Relaxed structures from a DFT study of W on La's site in La2O3 (P-3m1)

They can include metastable forms and reference structures, such as a clean host or a free molecule. Learned potentials proposed many of the starting structures, and made any amorphous part.

A periodic cell (La23O36W, charge -1, atomic moments summing to 1.6 μB), relaxed in r2SCAN:
60
Lattice="7.8705 0 -6.1266 -3.9353 6.8161 -6.1266 3.9353 6.8161 6.1266" pbc="T T T"
O 1.954 5.755 -8.371
O 5.98 5.777 -8.422
La 3.977 4.533 -7.666
La 2.018 7.969 -7.651
La 5.825 7.956 -7.68
O 3.925 9.093 -6.961
O 5.707 3.624 -6.303
O 2.045 3.391 -6.144
O 4.003 6.468 -6.077
O -0.004 6.841 -6.121
O 6.199 10.391 -6.044
La 3.938 2.279 -4.68
La -1.955 5.643 -4.688
La 5.882 5.605 -4.701
La 0.008 9.155 -4.695
La 6.004 12.448 -4.684
La 1.99 5.657 -4.648
La 3.978 9.07 -4.631
La 7.912 9.068 -4.634
O 6.201 1.311 -4.185
W 7.89 2.221 -4.163
O -2.242 8.093 -4.206
O 7.9 4.128 -4.083
O -0.001 4.496 -4.017
O 5.919 7.922 -4.012
O 1.997 7.972 -4.025
O 3.972 11.33 -4.006
O 3.925 4.481 -3.943
O 7.953 11.329 -3.926
O 4.018 2.17 -2.273
O 6.024 5.65 -2.257
O 9.745 5.655 -2.257
O 0.029 2.248 -2.18
O 1.927 5.71 -2.236
O -0.059 8.966 -2.236
O 7.904 8.999 -2.202
O 2.048 12.516 -2.189
O 3.963 9.07 -2.095
La 1.958 7.933 -1.571
La 5.956 7.904 -1.564
La 3.974 11.376 -1.562
La 1.994 1.159 -1.485
La -0.011 4.509 -1.504
La 3.949 4.532 -1.542
La 7.894 4.504 -1.485
La 9.901 7.914 -1.487
La 0.008 11.336 -1.526
O 2.278 3.534 -0.16
O -0.04 13.293 -0.144
O 3.941 6.756 -0.011
O 7.931 6.793 0.001
O 1.949 10.213 -0.022
O 5.597 3.577 0.07
O 0.045 6.655 0.067
La 2 5.643 1.458
La 5.901 5.665 1.504
La 3.958 9.058 1.462
O 2.03 7.916 2.146
O 5.921 7.969 2.141
O 3.936 4.559 2.225

A periodic cell (La23O36W, charge -1, atomic moments summing to 1.7 μB), relaxed in r2SCAN:
60
Lattice="7.8705 0 -6.1266 -3.9353 6.8161 -6.1266 3.9353 6.8161 6.1266" pbc="T T T"
O 3.906 6.922 -12.008
O 1.926 5.72 -8.379
O 5.994 5.812 -8.427
La 5.712 8.019 -7.863
La 3.97 4.568 -7.699
La 1.968 7.958 -7.737
O 3.841 9.149 -7.104
O 5.691 3.64 -6.35
O 0.149 6.886 -6.179
O 4.012 6.508 -6.116
O 6.11 10.423 -6.013
O 7.944 6.484 -5.925
La 5.865 5.603 -4.733
La -1.967 5.7 -4.669
La 1.977 5.728 -4.673
La 3.997 9.13 -4.685
La 0.074 9.227 -4.678
La 3.853 2.336 -4.646
La 7.901 9.041 -4.638
La 5.979 12.495 -4.62
W 7.872 1.853 -4.412
O -2.008 8.12 -4.314
O 5.965 1.324 -4.231
O 5.896 7.943 -4.057
O -0.003 4.534 -4.044
O 2.022 8.048 -4.024
O 7.957 11.314 -3.985
O 3.913 11.392 -3.963
O 3.895 4.541 -3.949
O 7.958 3.717 -3.848
O 6.031 5.679 -2.34
O 1.916 5.788 -2.263
O 3.98 2.273 -2.205
O -0.062 9.039 -2.162
O 7.886 9.037 -2.221
O -0.008 2.293 -2.149
O 9.762 5.702 -2.079
O 3.955 9.113 -2.15
O 1.955 12.588 -1.979
La 5.925 7.936 -1.572
La 1.998 7.99 -1.559
La 0.013 4.568 -1.521
La 3.937 4.635 -1.534
La 3.941 11.388 -1.519
La 1.98 1.274 -1.378
La 7.816 4.615 -1.357
La 9.859 8.037 -1.425
La -0.019 11.325 -1.44
O 2.264 3.664 -0.147
O 3.993 6.831 -0.039
O 7.731 6.826 -0.001
O 1.941 10.162 -0.039
O 5.933 10.218 -0.027
O 5.625 3.765 0.105
La 3.92 9.073 1.508
La 1.907 5.561 1.584
La 5.856 5.75 1.597
O 2.004 7.886 2.18
O 3.912 4.597 2.341
O 5.879 8.028 2.256

A periodic cell (La23O36W, charge -2, atomic moments summing to 0.9 μB), relaxed in r2SCAN:
60
Lattice="7.8705 0 -6.1266 -3.9353 6.8161 -6.1266 3.9353 6.8161 6.1266" pbc="T T T"
O 3.909 8.991 -8.755
O 2.016 5.68 -8.358
O 5.915 5.758 -8.435
La 1.964 7.953 -7.792
La 3.962 4.539 -7.718
La 5.919 8.005 -7.746
O 5.604 3.674 -6.253
O 5.791 10.117 -6.292
O 7.741 13.277 -6.319
O 0.196 6.709 -6.156
O 4.035 6.948 -6.21
O 7.774 6.951 -6.186
O 2.145 10.156 -6.23
O 1.957 3.458 -6.121
La -1.974 5.58 -4.703
La 5.847 5.708 -4.705
La 3.965 9.087 -4.661
La 0.1 9.156 -4.684
La 5.947 12.518 -4.679
La 3.927 2.382 -4.606
La 1.888 5.696 -4.604
O -1.98 7.923 -4.577
La 7.909 9.003 -4.627
W 8.736 2.767 -4.341
O 7.86 4.549 -4.321
O 5.599 1.017 -4.023
O 3.991 11.345 -3.954
O 7.881 11.276 -4.024
O -0.009 4.509 -3.922
O 3.884 4.62 -3.914
O 2.028 7.942 -3.949
O 5.916 7.962 -3.945
O 5.954 5.632 -2.277
O 9.826 5.723 -2.269
O 0.07 9.04 -2.267
O 7.902 9.029 -2.177
O 3.971 9.08 -2.158
O -0.013 2.267 -2.149
O 3.893 2.316 -2.063
O 1.913 5.69 -2.093
O 2.038 12.559 -2.109
La 7.915 4.489 -1.647
La 0.006 11.359 -1.611
La 3.944 4.585 -1.514
La 5.94 7.904 -1.546
La 1.986 7.964 -1.526
La 3.998 11.376 -1.532
La -0.045 4.505 -1.379
La 9.878 7.919 -1.428
La 1.886 1.184 -1.275
O 7.84 6.676 -0.14
O 2.046 3.529 -0.015
O 4.036 6.806 -0.046
O 1.989 10.196 -0.01
La 2.11 5.666 1.476
La 6.058 5.778 1.531
La 3.973 9.099 1.525
O 4.143 4.617 2.1
O 2.017 7.955 2.155
O 5.927 8.011 2.173

A periodic cell (La23O36W, charge -2, atomic moments summing to 0.9 μB), relaxed in r2SCAN:
60
Lattice="7.8705 0 -6.1266 -3.9353 6.8161 -6.1266 3.9353 6.8161 6.1266" pbc="T T T"
O 3.923 9.066 -8.61
O 5.915 5.735 -8.356
O 1.99 5.705 -8.297
La 1.999 7.989 -7.758
La 3.948 4.547 -7.662
La 5.903 8 -7.688
O 5.611 3.64 -6.231
O 3.999 6.932 -6.17
O 5.825 10.133 -6.224
O 2.13 10.192 -6.184
O 1.931 3.451 -6.09
O 0.032 6.713 -6.073
O 7.813 6.858 -6.103
La -1.981 5.616 -4.65
La 3.932 2.353 -4.574
La 1.882 5.692 -4.575
La 5.856 5.692 -4.644
La 7.897 9.019 -4.595
La 3.944 9.085 -4.623
La 0.043 9.157 -4.631
La 5.966 12.54 -4.633
W 8.794 2.805 -4.294
O -2.017 7.928 -4.155
O 7.817 4.507 -4.1
O 5.655 1.045 -3.978
O 7.875 11.293 -3.964
O 4.006 11.361 -3.959
O -0.014 4.511 -3.88
O 3.881 4.613 -3.891
O 2.002 7.934 -3.926
O 5.902 7.951 -3.927
O 5.927 5.649 -2.202
O 9.821 5.745 -2.172
O 0.066 9.035 -2.183
O 7.878 9.049 -2.156
O 3.951 9.094 -2.153
O -0.023 2.259 -2.114
O 1.917 5.675 -2.074
O 2.038 12.532 -2.146
O 3.904 2.31 -2.045
La -0.011 11.359 -1.581
La 7.905 4.509 -1.549
La 3.936 4.582 -1.472
La 1.989 7.949 -1.487
La 5.92 7.924 -1.508
La 3.979 11.378 -1.511
La 1.901 1.147 -1.366
La -0.058 4.507 -1.384
La 9.851 7.958 -1.392
O 7.826 6.785 -0.063
O -0.023 13.278 -0.135
O 2.028 3.465 0.046
O 4.006 6.838 -0.023
O 2.004 10.19 0.039
La 2.057 5.651 1.527
La 6.037 5.764 1.538
La 3.942 9.093 1.553
O 4.126 4.624 2.121
O 1.992 7.963 2.217
O 5.913 8.005 2.229

A periodic cell (La23O36W, charge +2, atomic moments summing to 0.9 μB), relaxed in r2SCAN:
60
Lattice="7.8705 0 -6.1266 -3.9353 6.8161 -6.1266 3.9353 6.8161 6.1266" pbc="T T T"
O 5.932 5.737 -8.434
O 1.891 5.777 -8.361
O 3.963 9.038 -8.367
La 3.924 4.585 -7.701
La 5.89 7.893 -7.523
La 1.971 7.989 -7.546
O 5.628 3.58 -6.326
O 3.982 6.825 -6.2
O 5.805 10.176 -6.154
O 2.047 3.462 -6.132
O 7.836 6.628 -6.071
O 2.044 10.143 -6.149
O -0.032 6.939 -6.034
O 7.904 0.724 -5.792
La 3.925 2.352 -4.697
La -1.91 5.674 -4.666
La 5.968 5.563 -4.64
La 1.987 5.67 -4.604
La 0.043 9.095 -4.626
La 3.954 9.069 -4.564
La 7.884 9.067 -4.648
La 5.813 12.536 -4.591
W 7.909 1.943 -4.304
O 7.944 3.885 -4.201
O 7.837 11.429 -4.144
O 6.147 1.364 -3.989
O -0.014 4.542 -4.012
O 3.966 4.593 -3.951
O 5.919 7.889 -3.996
O -2.146 8.144 -3.954
O 2.003 7.947 -3.923
O 3.911 11.375 -3.916
O 4.023 2.239 -2.282
O 7.861 9.093 -2.276
O -0.015 2.292 -2.237
O 6.107 5.637 -2.228
O 1.953 5.659 -2.18
O 9.851 5.662 -2.145
O -0.008 9.012 -2.121
O 3.976 9.071 -2.11
O 1.906 12.567 -2.031
La 5.95 7.912 -1.565
La 2.022 1.287 -1.501
La -0.028 4.531 -1.501
La 4.002 4.536 -1.529
La 2.002 7.892 -1.505
La 9.824 8.031 -1.547
La 0.007 11.239 -1.501
La 3.92 11.366 -1.484
La 7.938 4.458 -1.446
O 2.373 3.458 -0.119
O 3.959 6.681 0.041
O 1.969 10.237 -0.024
O 7.998 6.887 0.082
La 2.021 5.578 1.492
La 3.932 9.074 1.471
La 5.887 5.744 1.579
O 1.965 7.887 2.102
O 5.914 7.996 2.145
O 3.989 4.516 2.259

A periodic cell (La47O72W, charge +2, atomic moments summing to 0.9 μB), relaxed in r2SCAN:
120
Lattice="-11.8058 -6.8161 0 0 -13.6322 0 -7.8705 0 12.2532" pbc="T T T"
O -7.909 -13.666 0.01
O -9.832 -10.214 0.026
O -5.88 -10.239 0.038
O -5.907 -3.413 0.026
O -1.947 -3.396 0.02
O -11.79 -13.819 0.072
O -3.832 -13.535 0.124
O -7.961 -6.738 0.126
O -11.795 -19.757 0.38
La -9.817 -14.868 1.46
La -5.898 -14.749 1.52
La -11.799 -11.379 1.511
La -7.893 -11.389 1.518
La -3.972 -11.307 1.494
La -1.951 -8.059 1.458
La -9.778 -7.955 1.508
La -5.898 -7.948 1.52
La -3.902 -4.564 1.502
La -7.816 -4.493 1.482
La -2.011 -1.129 1.505
W -11.792 -18.507 1.863
O -11.788 -16.569 1.939
O -9.853 -12.556 2.145
O -11.8 -9.032 2.068
O -1.947 -5.746 2.129
O -3.907 -2.264 2.147
O -7.833 -15.883 2.206
O -5.912 -12.483 2.178
O -1.75 -12.279 2.179
O -7.884 -9.096 2.164
O -3.945 -9.062 2.208
O -5.87 -5.68 2.16
O -10.031 -5.473 2.176
O -11.789 -18.229 3.911
O -13.659 -14.848 3.864
O -9.914 -14.84 3.869
O -11.81 -11.334 3.925
O -13.778 -7.885 3.881
O -9.817 -7.897 3.885
O -7.879 -4.571 3.927
O -3.901 -4.543 3.936
O -5.887 -14.76 3.963
O -7.896 -11.385 3.969
O -3.897 -11.383 3.952
O -5.909 -7.958 3.964
La -7.865 -15.913 4.617
La -13.766 -12.55 4.569
La -9.865 -12.543 4.581
La -5.892 -12.488 4.614
La -11.801 -9.052 4.585
La -7.872 -9.104 4.618
La -3.912 -9.076 4.614
La -5.882 -5.678 4.596
La -3.924 -2.273 4.614
La -13.774 -19.313 4.736
La -11.781 -15.967 4.684
La -9.793 -5.684 4.725
O -15.665 -13.655 6.037
O -13.668 -17.063 6.101
O -11.786 -13.668 6.106
O -7.917 -13.703 6.144
O -13.79 -10.154 6.11
O -9.87 -10.176 6.093
O -5.885 -10.232 6.098
O -15.696 -6.812 6.132
O -11.792 -6.802 6.074
O -7.899 -6.791 6.112
O -9.858 -3.441 6.095
O -5.914 -3.411 6.111
La -15.731 -18.18 7.641
La -7.869 -11.351 7.628
La -15.74 -11.339 7.615
La -11.813 -11.329 7.603
La -9.834 -7.97 7.648
La -5.887 -7.977 7.617
La -7.842 -4.582 7.647
La -13.722 -14.742 7.653
La -9.797 -14.717 7.705
La -13.805 -7.956 7.666
La -11.775 -4.524 7.693
La -5.935 -1.117 7.678
O -15.69 -15.891 8.247
O -13.79 -12.477 8.265
O -9.847 -12.46 8.299
O -5.897 -12.488 8.288
O -15.805 -9.075 8.335
O -11.829 -9.063 8.283
O -7.855 -9.092 8.266
O -13.733 -5.675 8.285
O -9.827 -5.682 8.304
O -5.869 -5.696 8.269
O -11.735 -15.878 8.353
O -7.869 -2.321 8.351
O -15.695 -18.19 10.03
O -17.706 -14.776 10.037
O -11.845 -11.36 10.024
O -13.684 -14.72 10.112
O -15.745 -11.349 10.094
O -7.86 -11.33 10.056
O -9.806 -7.958 10.062
O -13.859 -7.92 10.12
O -7.847 -4.618 10.125
O -11.781 -4.529 10.128
O -9.742 -14.689 10.24
O -17.79 -7.888 10.228
La -15.7 -15.893 10.718
La -17.658 -12.554 10.734
La -13.771 -12.456 10.722
La -11.829 -9.073 10.73
La -13.756 -5.66 10.742
La -7.864 -2.398 10.748
La -17.68 -19.185 10.781
La -11.752 -15.882 10.775
La -9.861 -12.349 10.781
La -15.79 -9.083 10.762
La -7.853 -9.099 10.763
La -9.85 -5.735 10.756
O -17.376 -16.948 12.127
O -10.136 -10.127 12.126
O -11.766 -6.851 12.244

A periodic cell (La23O36W, charge +2, atomic moments summing to 0.9 μB), relaxed in r2SCAN:
60
Lattice="7.8705 0 -6.1266 -3.9353 6.8161 -6.1266 3.9353 6.8161 6.1266" pbc="T T T"
O 4.063 9.038 -8.546
O 5.908 5.692 -8.436
O 1.885 5.85 -8.436
La 3.897 4.6 -7.721
La 2.049 8.045 -7.664
La 5.906 7.878 -7.563
O 5.612 3.616 -6.356
O 3.92 6.908 -6.269
O 2.159 10.146 -6.252
O 5.845 10.125 -6.28
O 2.05 3.526 -6.161
O 7.841 6.67 -6.084
O -0.029 6.834 -6.038
O 7.929 0.613 -5.791
La 3.98 2.36 -4.656
La 5.974 5.598 -4.658
La -1.949 5.668 -4.682
La 7.873 9.084 -4.676
La 1.955 5.632 -4.601
La 0.032 8.965 -4.648
La 3.958 9.087 -4.595
La 5.881 12.674 -4.649
W 8.124 2.13 -4.471
O 7.796 11.427 -4.159
O 6.232 1.501 -4.128
O 7.861 4.112 -4.122
O -0.02 4.521 -3.997
O 5.909 7.907 -4.004
O 3.949 11.412 -3.993
O 3.98 4.614 -3.912
O 2.007 7.904 -3.925
O -2.058 8.014 -3.935
O -0.036 2.256 -2.276
O 7.869 9.115 -2.299
O 6.057 5.665 -2.205
O 9.877 5.678 -2.196
O 0.028 8.987 -2.216
O 3.94 2.31 -2.126
O 1.974 5.558 -2.062
O 3.971 9.106 -2.137
O 1.886 12.524 -2.134
La 5.961 7.967 -1.564
La 0.003 11.195 -1.592
La 3.939 11.401 -1.553
La 1.93 1.196 -1.507
La 7.961 4.436 -1.517
La -0.106 4.485 -1.492
La 4.078 4.606 -1.542
La 2.023 7.88 -1.503
La 9.806 8.041 -1.532
O 1.929 10.213 -0.059
O 4.002 6.746 -0.043
O 7.988 6.97 0.042
O 1.548 2.989 0.312
La 1.955 5.625 1.495
La 5.914 5.739 1.509
La 3.937 9.076 1.456
O 3.943 4.453 2.064
O 1.959 7.886 2.079
O 5.937 7.99 2.121

A periodic cell (La23O36W, charge +2, atomic moments summing to 0.9 μB), relaxed in r2SCAN:
60
Lattice="7.8705 0 -6.1266 -3.9353 6.8161 -6.1266 3.9353 6.8161 6.1266" pbc="T T T"
O 5.948 5.693 -8.439
O 1.901 5.743 -8.283
La 3.875 4.602 -7.711
La 5.897 7.799 -7.507
La 1.881 7.989 -7.497
O 3.941 8.999 -7.263
O 2.119 3.383 -6.163
O 4.174 6.414 -6.074
O 7.806 6.524 -6.131
O -0.182 6.964 -6.105
O 7.683 0.396 -5.976
O 6.523 3.059 -6.006
O 6.086 10.439 -6.032
W 7.731 2.16 -4.772
La 3.931 2.193 -4.661
La 2.084 5.586 -4.68
La -1.951 5.691 -4.678
La -0.061 9.067 -4.652
La 3.969 9.085 -4.659
La 6.004 5.593 -4.576
La 7.906 9.154 -4.636
La 5.901 12.534 -4.633
O 0.013 4.549 -4.141
O 2.013 7.929 -4.085
O -2.486 8.247 -4.053
O 4.043 4.434 -3.982
O 5.936 7.933 -4.009
O 3.897 11.339 -3.994
O 7.879 11.436 -3.976
O 7.914 3.924 -3.882
O 6.289 1.347 -3.848
O -0.003 2.255 -2.392
O 3.959 2.165 -2.287
O 2.001 5.66 -2.303
O 9.789 5.618 -2.245
O 6.046 5.669 -2.176
O -0.055 8.937 -2.193
O 7.945 9.123 -2.193
O 3.954 9.073 -2.124
O 1.884 12.505 -2.147
La 1.935 1.195 -1.564
La 0.068 4.493 -1.634
La 2.004 7.871 -1.599
La 9.894 7.896 -1.631
La 3.857 11.366 -1.561
La 3.967 4.498 -1.54
La 5.97 7.952 -1.547
La -0.044 11.228 -1.543
La 7.932 4.477 -1.439
O 2.019 3.447 -0.18
O 5.569 3.434 0.049
O 3.905 6.679 -0.044
O 8.069 6.868 0.042
O 1.89 10.284 -0.028
La 3.93 9.046 1.382
La 1.923 5.561 1.457
La 5.81 5.626 1.498
O 1.951 7.874 2.015
O 5.918 7.924 2.057
O 3.877 4.48 2.207

A periodic cell (La23O36W, charge +3), relaxed in HSE06:
60
Lattice="7.8705 0 -6.1266 -3.9353 6.8161 -6.1266 3.9353 6.8161 6.1266" pbc="T T T"
O 5.333 8.238 -9.992
O 5.924 5.684 -8.409
O 1.84 5.814 -8.297
La 3.818 4.668 -7.72
La 5.833 7.83 -7.538
La 1.896 8.076 -7.538
O 3.935 9.088 -7.19
O 2.136 3.43 -6.157
O 4.137 6.463 -6.071
O 7.828 6.489 -6.109
O -0.262 7.016 -6.109
O 6.108 10.574 -6.071
O 7.848 0.657 -6.008
O 6.485 3.099 -6.009
W 7.871 2.272 -4.875
La 3.975 2.236 -4.66
La -1.955 5.731 -4.66
La 2.095 5.572 -4.64
La 6.008 5.666 -4.605
La -0.064 9.002 -4.607
La 3.937 9.088 -4.641
La 7.9 9.252 -4.639
La 5.862 12.593 -4.606
O 0.005 4.587 -4.136
O 4.093 4.484 -3.98
O 1.993 7.898 -4.027
O 5.938 7.999 -4.026
O 3.876 11.366 -4.027
O 7.843 11.526 -3.98
O 6.436 1.487 -3.864
O 7.909 3.907 -3.865
O 0.001 2.273 -2.448
O 3.928 2.252 -2.284
O 9.825 5.695 -2.284
O 2.023 5.564 -2.213
O 6.083 5.723 -2.17
O -0.051 8.91 -2.172
O 7.945 9.193 -2.212
O 1.839 12.508 -2.213
O 3.935 9.089 -2.089
La 1.93 1.165 -1.647
La -0.004 4.497 -1.648
La 4.101 4.583 -1.594
La 1.995 7.835 -1.577
La 5.989 8.033 -1.574
La 9.883 7.971 -1.648
La -0.048 11.196 -1.593
La 3.821 11.395 -1.576
La 8.013 4.544 -1.41
O 3.873 6.66 -0.035
O 8.174 6.942 0.017
O 1.865 10.358 -0.03
O 1.409 3.058 0.118
O 5.497 3.41 0.055
La 3.936 9.086 1.366
La 5.747 5.625 1.486
La 1.917 5.662 1.466
O 1.928 7.931 1.989
O 5.94 7.927 1.991
O 3.807 4.437 2.146

A periodic cell (La23O36W, charge +2, net moment 1 μB), relaxed in HSE06:
60
Lattice="7.8705 0 -6.1266 -3.9353 6.8161 -6.1266 3.9353 6.8161 6.1266" pbc="T T T"
O 5.937 5.656 -8.369
O 1.857 5.786 -8.28
La 3.837 4.639 -7.697
La 5.829 7.842 -7.593
La 1.922 8.061 -7.573
O 3.946 9.101 -7.195
O 2.115 3.429 -6.175
O 4.11 6.469 -6.074
O 7.853 6.492 -6.088
O -0.225 6.979 -6.109
O 6.122 10.582 -6.076
O 7.846 0.657 -6.007
O 6.349 3.132 -6.029
W 7.873 2.275 -4.885
La 3.929 9.092 -4.652
La 4.027 2.241 -4.645
La 2.074 5.59 -4.637
La 5.993 5.65 -4.631
La -1.95 5.756 -4.62
La -0.102 9.021 -4.62
La 7.901 9.239 -4.646
La 5.883 12.616 -4.581
O 0.004 4.574 -4.119
O 4.068 4.49 -3.976
O 1.988 7.912 -4.028
O 5.928 7.996 -4.04
O 3.893 11.367 -4.011
O 7.856 11.515 -3.968
O 6.341 1.41 -3.855
O 7.913 3.91 -3.899
O -2.43 8.152 -3.861
O 0.007 2.261 -2.43
O 3.938 2.263 -2.261
O 9.823 5.696 -2.284
O 2.015 5.587 -2.211
O 6.075 5.717 -2.199
O -0.046 8.925 -2.172
O 7.928 9.17 -2.224
O 1.856 12.51 -2.196
O 3.938 9.082 -2.098
La 1.947 1.177 -1.623
La 0.01 4.469 -1.6
La 4.087 4.583 -1.584
La 1.991 7.854 -1.579
La 5.983 8.02 -1.58
La 9.878 7.982 -1.634
La -0.037 11.205 -1.584
La 3.832 11.39 -1.556
La 8.003 4.565 -1.404
O 5.536 3.462 0.043
O 3.891 6.667 -0.03
O 8.137 6.9 -0.004
O 1.867 10.323 -0.05
O 1.556 3.089 0.094
La 3.951 9.081 1.382
La 5.772 5.631 1.499
La 1.924 5.652 1.464
O 1.938 7.936 1.997
O 5.956 7.932 2.004
O 3.827 4.45 2.159

A periodic cell (La23O36W, charge +1), relaxed in HSE06:
60
Lattice="7.8705 0 -6.1266 -3.9353 6.8161 -6.1266 3.9353 6.8161 6.1266" pbc="T T T"
O 4.011 9.135 -8.614
O 5.9 5.775 -8.423
O 1.955 5.736 -8.237
La 3.95 4.572 -7.655
La 1.934 7.999 -7.719
La 5.948 7.957 -7.589
O 5.69 3.717 -6.279
O 5.838 10.139 -6.265
O 4.093 6.93 -6.163
O 2.113 10.154 -6.166
O 1.952 3.435 -6.079
O 7.804 6.814 -6.105
O -0.032 6.855 -6.058
La -2.025 5.625 -4.69
La 3.919 2.347 -4.572
La 1.907 5.642 -4.584
La 5.878 5.696 -4.644
La 0.141 9.051 -4.632
La 3.985 9.071 -4.606
La 7.905 9.077 -4.572
La 5.943 12.583 -4.576
W 8.58 2.701 -4.247
O -2.091 8.053 -4.083
O 7.898 4.429 -4.015
O -0.038 4.54 -3.956
O 4.007 11.352 -3.969
O 5.654 1.096 -3.895
O 3.921 4.615 -3.904
O 2.023 7.9 -3.942
O 5.938 7.954 -3.92
O 7.849 11.33 -3.949
O 9.827 5.716 -2.253
O 0.044 8.999 -2.256
O 0.012 2.277 -2.15
O 5.962 5.665 -2.185
O 2.006 12.459 -2.217
O 1.937 5.614 -2.065
O 3.954 9.077 -2.144
O 7.906 9.066 -2.144
O 3.839 2.356 -2.008
La -0.021 11.326 -1.579
La 1.903 1.048 -1.492
La -0.134 4.55 -1.504
La 4.01 4.634 -1.528
La 1.997 7.932 -1.508
La 5.953 7.961 -1.515
La 3.971 11.341 -1.534
La 7.933 4.597 -1.428
La 9.885 7.961 -1.436
O 0.008 13.29 -0.191
O 7.894 6.725 -0.074
O 3.923 6.813 0.007
O 1.935 10.23 0.022
O 1.641 3.268 0.364
La 5.987 5.691 1.522
La 2.062 5.772 1.517
La 3.969 9.105 1.524
O 4 4.534 2.034
O 5.925 7.945 2.183
O 2.007 7.972 2.188

A periodic cell (La23O36W, net moment 1 μB), relaxed in HSE06:
60
Lattice="7.8705 0 -6.1266 -3.9353 6.8161 -6.1266 3.9353 6.8161 6.1266" pbc="T T T"
O 3.955 9.099 -8.573
O 5.91 5.78 -8.411
O 1.974 5.725 -8.248
La 3.962 4.567 -7.658
La 1.966 8.002 -7.749
La 5.919 7.992 -7.627
O 5.671 3.721 -6.26
O 5.839 10.139 -6.239
O 1.943 3.441 -6.081
O 7.818 6.829 -6.093
O 4.087 6.926 -6.147
O 2.107 10.165 -6.15
O -0.014 6.825 -6.034
La -2.007 5.626 -4.675
La 3.917 2.356 -4.576
La 1.898 5.666 -4.585
La 5.867 5.697 -4.65
La 0.134 9.104 -4.635
La 3.982 9.072 -4.604
La 7.907 9.055 -4.577
La 5.952 12.562 -4.593
W 8.656 2.741 -4.267
O 7.907 4.447 -4.055
O -2.058 8.051 -4.123
O 4.012 11.348 -3.951
O 5.623 1.061 -3.929
O -0.029 4.533 -3.932
O 3.904 4.617 -3.897
O 2.022 7.918 -3.937
O 5.935 7.951 -3.91
O 7.865 11.317 -3.949
O 5.952 5.643 -2.195
O 9.83 5.72 -2.235
O 0.055 9.014 -2.241
O 2.031 12.496 -2.179
O -0.009 2.271 -2.138
O 1.93 5.644 -2.081
O 3.958 9.079 -2.14
O 7.902 9.055 -2.14
O 3.864 2.347 -2.033
La -0.003 11.343 -1.571
La -0.1 4.536 -1.458
La 7.927 4.546 -1.472
La 3.976 4.617 -1.512
La 1.994 7.943 -1.504
La 5.947 7.936 -1.513
La 3.98 11.351 -1.521
La 1.907 1.105 -1.443
La 9.873 7.945 -1.432
O -0.012 13.284 -0.17
O 7.866 6.72 -0.077
O 3.949 6.809 -0.001
O 1.956 10.222 0.029
O 1.791 3.351 0.211
La 2.09 5.729 1.519
La 6.021 5.72 1.539
La 3.959 9.107 1.537
O 4.061 4.574 2.083
O 2.006 7.961 2.189
O 5.918 7.973 2.201

A periodic cell (La23O36W, charge -1, net moment 2 μB), relaxed in HSE06:
60
Lattice="7.8705 0 -6.1266 -3.9353 6.8161 -6.1266 3.9353 6.8161 6.1266" pbc="T T T"
O 3.962 9.102 -8.606
O 5.903 5.745 -8.37
O 1.972 5.713 -8.281
La 1.982 7.99 -7.753
La 3.944 4.556 -7.663
La 5.921 7.998 -7.679
O 5.617 3.663 -6.258
O 4.022 6.948 -6.185
O 5.83 10.139 -6.241
O 2.123 10.163 -6.184
O 1.927 3.444 -6.083
O 0.016 6.749 -6.069
O 7.821 6.866 -6.115
La -2.008 5.621 -4.655
La 3.913 2.346 -4.569
La 1.882 5.669 -4.577
La 5.855 5.687 -4.646
La 7.894 9.038 -4.594
La 0.08 9.102 -4.601
La 3.959 9.075 -4.626
La 5.946 12.549 -4.614
W 8.741 2.781 -4.26
O -2.009 7.934 -4.153
O 7.833 4.539 -4.097
O 7.856 11.303 -3.957
O 3.997 11.351 -3.961
O 5.623 1.049 -3.944
O -0.026 4.522 -3.896
O 3.885 4.605 -3.889
O 2.009 7.912 -3.929
O 5.915 7.946 -3.928
O 5.919 5.649 -2.19
O 9.823 5.754 -2.205
O 0.08 9.022 -2.212
O 3.955 9.084 -2.159
O 7.876 9.052 -2.159
O 2.023 12.499 -2.173
O -0.01 2.272 -2.104
O 1.925 5.638 -2.065
O 3.867 2.325 -2.03
La -0.024 11.345 -1.579
La 7.916 4.537 -1.54
La 3.959 4.593 -1.49
La 2.002 7.941 -1.49
La 5.924 7.931 -1.52
La 3.974 11.355 -1.523
La 1.903 1.095 -1.414
La -0.095 4.538 -1.425
La 9.85 7.966 -1.415
O -0.025 13.273 -0.167
O 7.838 6.754 -0.073
O 3.966 6.828 -0.012
O 1.984 10.192 0.029
O 1.87 3.382 0.191
La 6.019 5.731 1.529
La 2.052 5.703 1.552
La 3.947 9.102 1.555
O 4.077 4.59 2.089
O 1.997 7.971 2.205
O 5.904 7.975 2.22
